Relaxed structures: NiFe

In NiFe, one Fe atom in 16 was replaced by Ga, Cd or Sn. All runs used one cell of 32 atoms, in which the atoms and the lattice relaxed.

Ga substituting for Fe in NiFe (P4/mmm), 1 in 16, spin-polarized, relaxed in PBEsol:
{"group": "I4/mmm", "cell": {"a": 9.915, "c": 7.054}, "sites": [["Fe", "2b", 0, 0, 0.5], ["Fe", "4c", 0, 0.5, 0], ["Fe", "8h", 0.2489, 0.2489, 0.5], ["Fe", "8i", 0, 0.254, 0], ["Fe", "8j", 0, 0.2506, 0.5], ["Ga", "2a", 0, 0, 0], ["Ni", "16k", 0.1248, 0.3752, 0.25], ["Ni", "16m", 0.126, 0.126, 0.251]]}

Cd substituting for Fe in NiFe (P4/mmm), 1 in 16, spin-polarized, relaxed in PBEsol:
{"group": "I4/mmm", "cell": {"a": 9.984, "c": 7.071}, "sites": [["Cd", "2a", 0, 0, 0], ["Fe", "2b", 0, 0, 0.5], ["Fe", "4c", 0, 0.5, 0], ["Fe", "8h", 0.2496, 0.2496, 0], ["Fe", "8i", 0, 0.2587, 0], ["Fe", "8j", 0, 0.2521, 0.5], ["Ni", "16k", 0.1242, 0.3758, 0.25], ["Ni", "16m", 0.1283, 0.1283, 0.2572]]}

Sn substituting for Fe in NiFe (P4/mmm), 1 in 16, spin-polarized, relaxed in PBEsol:
{"group": "I4/mmm", "cell": {"a": 9.967, "c": 7.104}, "sites": [["Fe", "2b", 0, 0, 0.5], ["Fe", "4c", 0, 0.5, 0], ["Fe", "8h", 0.2497, 0.2497, 0], ["Fe", "8i", 0, 0.2594, 0], ["Fe", "8j", 0, 0.2521, 0.5], ["Ni", "16k", 0.1244, 0.3756, 0.25], ["Ni", "16m", 0.1285, 0.1285, 0.2568], ["Sn", "2a", 0, 0, 0]]}
